Crystal record: W5TaAl2 (P-4m2)

W5TaAl2 was built from W5MoAl2 (P-4m2) by replacing Mo by Ta.

How was it computed?
Our DFT code relaxed the cell in r2SCAN, with our DFT code's soft PAW datasets, plane waves to 500 eV, Gaussian smearing of 0.1 eV. A copy was also relaxed with PBEsol (our DFT code).

Computing times, on virtual CPUs of a shared AMD EPYC server
Method | k-points | One run
r2SCAN (our DFT code) | 8×8×8 | 1.8 min on 1 CPU
PBEsol (our DFT code) | 8×8×8 | 55 s on 1 CPU
mBEEF (VASP) | 8×8×8 | not given
r2SCAN+SOC (our DFT code) | 8×8×8 | 2 min on 2 CPUs
HSE06 (our DFT code) | 7×7×7 | 62 s on 6 CPUs
One run is the wall time to compute the 8-atom cell from scratch, at fixed geometry with those k-points, plus any analysis of its bands, orbitals and charges, which differs between methods.

The resistivity is only the part that phonons cause in a perfect, ordered crystal, by the Boltzmann equation with harmonic phonons and no thermal expansion. In tests, half of 74 compounds measured 1.1 to 2 times r2SCAN's value, or 1.2 to 2.1 times PBEsol's, in part from their defects. A quarter measured more, carbides often several times as much, and a few about a third less than was computed. Spin-orbit coupling is left out, and can matter with Ta or W: in tests with Ta, W, Re, Ir and Pt, leaving it out put the resistivity 4 to 36% low. The mean over directions is the inverse of the mean conductivity, and is near a polycrystal's value.

Where are the atoms?
The crystal is tetragonal (P-4m2). Its primitive cell in extended XYZ format, in Å:
8
Lattice="5.0052 0 0 0 5.0052 0 0 0 4.9927" pbc="T T T"
Al 2.503 0 3.748
Al 0 2.503 1.244
Ta 0 0 2.496
W 0 0 0
W 2.503 1.252 1.244
W 1.252 2.503 3.748
W 2.503 3.753 1.244
W 3.753 2.503 3.748

What is known of its stability?
At 0 K, r2SCAN finds no imaginary vibration in a supercell of 96 atoms.

What does the calculation predict?
Formation energy (eV/atom): r2SCAN gives −0.129, PBEsol gives −0.113
Volume per atom (Å³): r2SCAN gives 15.63, PBEsol gives 15.46
Resistivity from phonons at 300 K (mean over directions), in μΩ cm: r2SCAN gives 28.2, PBEsol gives 26.3
Bulk modulus (GPa): PBEsol gives 255

It has no band gap in r2SCAN, and the states at the Fermi level are mainly W d. It has none in HSE06 either. The force field EAM disagrees on the volume per atom, giving 17.04 Å³.